SnTiO2 (R-3m)

This crystal was derived from SnTiN2 (R-3m; itself made from TiN by substitution) by replacing N by O.

The geometry is from PBEsol (VASP, 520 eV cutoff) under symmetry constraints. Values from the machine-learned potential SevenNet-l3i5 follow a separate relaxation.

Computing times, on virtual CPUs of a shared server
Method | k-points | One run
PBEsol (VASP) | 14×14×14 | 2.6 min on 2 CPUs
r2SCAN (VASP) | 14×14×14 | 8.2 min on 2 CPUs
SevenNet-l3i5 | n/a | under 1 s on 1 CPU
One run is the wall time to compute the 4-atom cell from scratch, at fixed geometry with those k-points, plus any analysis of its bands, orbitals and charges, which differs between methods.

The cell's proportions changed by 50% as it relaxed. A machine-learned potential finds that this structure, once disturbed, distorts and gains at least 54 meV per atom. The density of states is a broadened average over interpolated bands, and can be 20% or more from the value at the Fermi level itself. The orbitals' densities at the program's own Fermi level add up to more than the PBEsol density of states. Two such values in three are over 10% too low, and some by half. The Fermi velocity is from interpolated bands, which at times puts it 10 to 20% too low.

Property | PBEsol | SevenNet-l3i5
Formation energy (eV/atom) | −2.122 | −2.060
Volume per atom (Å³) | 16.63 | 17.01
Density of states at E_F (states/eV per atom) | 0.51 | n/a
Mean Fermi velocity (10⁵ m/s) | 4.4 | n/a

It has no band gap in PBEsol, and the states at the Fermi level are mainly Ti d. Local-orbital LDA in the program CP2K disagrees on the volume per atom, giving 15.24 Å³.

At 0 K, SevenNet-l3i5 finds it unstable, with imaginary vibration at the zone centre (down to 159i cm⁻¹).

The crystal is trigonal (R-3m). Its primitive cell in POSCAR format:
SnTiO2
1.0
1.5025 2.6025 0
-1.5025 2.6025 0
0 -1.735 8.5051
O Ti Sn
2 1 1
Direct
0.7957 0.7957 0.3872
0.2043 0.2043 0.6128
0.5 0.5 0.5
0 0 0